Relaxed structures: BeTa2

Films of BeTa2 with (101) faces were cut to different thicknesses. Each has the bulk's composition, and bare surfaces. The in-plane lattice was held at the bulk's, and all atoms relaxed.

The (101) surface of BeTa2 (I4/mcm), 5.7 Å film, relaxed in PBEsol (VASP):
9
Lattice="4.8776 0.0005 0 -1.201 4.7274 0 0 0 17.444" pbc="T T F"
Ta 2.754 2.666 6.647
Be 4.22 0.591 6.839
Ta 0.64 4.588 7.27
Ta 0.669 2.08 8.489
Be 3.099 1.432 8.722
Ta 3.125 3.963 8.955
Ta 0.685 4.553 10.174
Be 2.007 2.312 10.605
Ta 4.381 1.401 10.797
